Relaxed structures: Al2CS

In strained Al2CS, one C atom in 7 was replaced by N or P. All runs used one cell of 28 atoms, in which the atoms and the lattice normal to the strained plane relaxed.

Al2CS (R3m), under -3.6% of biaxial strain in the (0001) plane (on the ordered crystal's own axes), relaxed in PBE:
{"group": "R3m", "cell": {"a": 3.332, "c": 18.505}, "sites": [["Al", "3a", 0, 0, 0.5203], ["Al", "3a", 0, 0, 0.9775], ["C", "3a", 0, 0, 0.8746], ["S", "3a", 0, 0, 0.3776]]}

N substituting for C in Al2CS (R3m), under -3.6% of biaxial strain in the (0001) plane (on the ordered crystal's own axes), 1 in 7, relaxed in PBE:
{"group": "R3", "cell": {"a": 8.816, "c": 18.367}, "sites": [["Al", "3a", 0, 0, 0.1203], ["Al", "3a", 0, 0, 0.662], ["Al", "9b", 0.0474, 0.2377, 0.7872], ["Al", "9b", 0.0505, 0.2388, 0.3297], ["Al", "9b", 0.143, 0.7138, 0.6612], ["Al", "9b", 0.1431, 0.7138, 0.1211], ["C", "9b", 0.0496, 0.2406, 0.6832], ["C", "9b", 0.1436, 0.7182, 0.0171], ["N", "3a", 0, 0, 0.0182], ["S", "3a", 0, 0, 0.5221], ["S", "9b", 0.0473, 0.2366, 0.187], ["S", "9b", 0.1438, 0.7141, 0.5225]]}

P substituting for C in Al2CS (R3m), under -3.6% of biaxial strain in the (0001) plane (on the ordered crystal's own axes), 1 in 7, relaxed in PBE:
{"group": "R3", "cell": {"a": 8.816, "c": 18.667}, "sites": [["Al", "3a", 0, 0, 0.1313], ["Al", "3a", 0, 0, 0.6649], ["Al", "9b", 0.0412, 0.2347, 0.3298], ["Al", "9b", 0.0479, 0.2391, 0.7877], ["Al", "9b", 0.1122, 0.724, 0.6568], ["Al", "9b", 0.1434, 0.7133, 0.1199], ["C", "9b", 0.0392, 0.2319, 0.6855], ["C", "9b", 0.1437, 0.7076, 0.0179], ["P", "3a", 0, 0, 0.0095], ["S", "3a", 0, 0, 0.5208], ["S", "9b", 0.0495, 0.2437, 0.1897], ["S", "9b", 0.1412, 0.7144, 0.5205]]}
